Relaxed structures: Cd2ZnS3

One point defect at a time was put into Cd2ZnS3: Cd-on-Zn antisite; Cd vacancy (site 2 of 2). The perfect cell has 24 atoms. Its lattice was held, and the atoms relaxed.

Cd2ZnS3 (Cmc21), relaxed in PBE (Quantum ESPRESSO):
{"group": "Cmc2_1", "cell": {"a": 4.059, "b": 21.337, "c": 6.65}, "sites": [["Cd", "4a", 0, 0.2819, 0.5021], ["Cd", "4a", 0, 0.3947, 0.0021], ["S", "4a", 0, 0.0484, 0.3546], ["S", "4a", 0, 0.2803, 0.8861], ["S", "4a", 0, 0.3968, 0.3893], ["Zn", "4a", 0, 0.0529, 0.9968]]}

A neutral Cd-on-Zn antisite in Cd2ZnS3 (Cmc21), 24-atom cell, relaxed in PBE (Quantum ESPRESSO):
24
Lattice="-4.0593 0 6.6502 -4.0593 0 -6.6502 -2.0297 -10.6684 0" pbc="T T T"
S -6.092 -9.626 -4.247
S -4.071 -6.004 -4.106
S -5.977 -2.279 -4.098
Cd -4.066 -8.408 -3.298
Cd -6.066 -4.686 -3.301
Zn -4.06 -1.133 -3.339
S -4.061 -1.026 -0.957
S -6.085 -4.702 -0.761
S -2.034 -4.701 -0.771
S -8.135 -8.46 -0.75
S -4.042 -8.463 -0.739
Zn -6.092 -9.508 -0.067
Zn -2.026 -9.512 0.038
Cd -8.121 -6.014 0.001
Cd -4.057 -6.02 0.014
Cd -6.078 -2.271 0.008
Cd -2.041 -2.272 0
S -6.084 -9.477 2.287
S -4.05 -5.952 2.559
S -6.2 -2.285 2.559
Cd -4.051 -8.375 3.34
Cd -6.114 -4.707 3.337
Cd -4.058 -1.126 3.297
S -4.058 -1.014 5.83

A neutral Cd vacancy (site 2 of 2) in Cd2ZnS3 (Cmc21), 24-atom cell, spin-polarized, relaxed in PBE (Quantum ESPRESSO):
23
Lattice="-4.0593 0 6.6502 -4.0593 0 -6.6502 -2.0297 -10.6684 0" pbc="T T T"
S -6.081 -9.613 -4.288
S -4.061 -5.963 -4.085
Cd -4.055 -8.39 -3.261
Cd -6.123 -4.678 -3.257
Zn -4.062 -1.112 -3.345
S -4.06 -1.04 -0.955
S -8.114 -8.453 -0.769
S -4.053 -8.528 -0.728
S -2.11 -4.751 -0.719
S -6.036 -4.736 -0.726
Zn -6.079 -9.519 -0.026
Zn -2.028 -9.515 -0.024
Cd -8.129 -5.977 0.008
Cd -6.09 -2.32 0.004
Cd -2.026 -2.326 -0.016
S -6.091 -9.617 2.362
S -4.063 -5.909 2.457
S -6.092 -2.203 2.597
S -2.023 -2.204 2.586
Cd -4.057 -8.314 3.269
Zn -4.053 -1.12 3.295
Cd -6.059 -4.679 3.401
S -4.055 -1.04 5.689
